Orthorhombic Pt3Co2 from first principles

Pt3Co2 was built from Rh3Co2 (Cmmm) by replacing Rh by Pt.

The geometry is from PBEsol (420 eV cutoff) under symmetry constraints. Values from the hybrid HSE06, the machine-learned potential PET-OMat-S and r2SCAN follow a separate relaxation.

Computing times, on virtual CPUs of a shared AMD EPYC server
Method | k-points | One run
PBEsol | 10×10×14 | 1.6 min on 1 CPU
r2SCAN | 10×10×14 | 87 s on 1 CPU
HSE06 | 8×8×11 | 1.9 min on 12 CPUs
PET-OMat-S | n/a | under 1 s on 1 CPU
PBEsol+DMFT (w2dynamics) | 12×10×10 | not given
One run is the wall time to compute the 5-atom cell from scratch, at fixed geometry with those k-points, plus any analysis of its bands, orbitals and charges, which differs between methods. DMFT's k-points and times are for primitive cells, which can have fewer atoms, and one run covers its bands and all the iterations of its loop.

HSE06 tends to make a metal's bands too wide and its moments too large, so a GGA is often nearer to measurement. The density of states is a broadened average over interpolated bands, and can be 20% or more from the value at the Fermi level itself. The spins were started parallel, and another order may lie lower.

data_Pt3Co2
_symmetry_space_group_name_H-M 'Cmmm'
_symmetry_Int_Tables_number 65
_cell_length_a 3.988
_cell_length_b 12.581
_cell_length_c 2.68
_cell_angle_alpha 90
_cell_angle_beta 90
_cell_angle_gamma 90
loop_
_atom_site_label
_atom_site_fract_x
_atom_site_fract_y
_atom_site_fract_z
Co1 0 0.2025 0
Pt1 0 0 0
Pt2 0 0.3828 0.5

At 0 K, PBEsol finds no imaginary vibration at the zone centre.

Property | PBEsol | HSE06 | PET-OMat-S | r2SCAN
Formation energy (eV/atom) | −0.027 | −0.305 | −0.057 | −0.115
Spin moment per atom (μB) | 1.00 | 1.12 | n/a | 1.06
Volume per atom (Å³) | 13.44 | 14.36 | 13.95 | 13.77
Bulk modulus (GPa) | 259 | n/a | 206 | 239
Density of states at E_F (states/eV per atom) | 0.94 | 0.32 | n/a | 0.62
Shear modulus (GPa) | 93 | n/a | 78 | 91
Debye temperature from elasticity (K) | 326 | n/a | 299 | 323
Highest phonon at Γ (cm⁻¹) | 298 | n/a | 270 | 295

It has no band gap in PBEsol, and the states at the Fermi level are mainly Co d and Pt d. It has none in HSE06 either. Dynamical mean-field theory (PBEsol+DMFT in w2dynamics; U = 7.3 eV and J = 0.88 eV on Co d) describes the paramagnet at 600 K. Such results depend on U and J. The paramagnet is a metal whose quasiparticles are damped, so its mass enhancement is rough. It has a mass enhancement of 2.6 and unscreened d moments of up to 1.4 μB.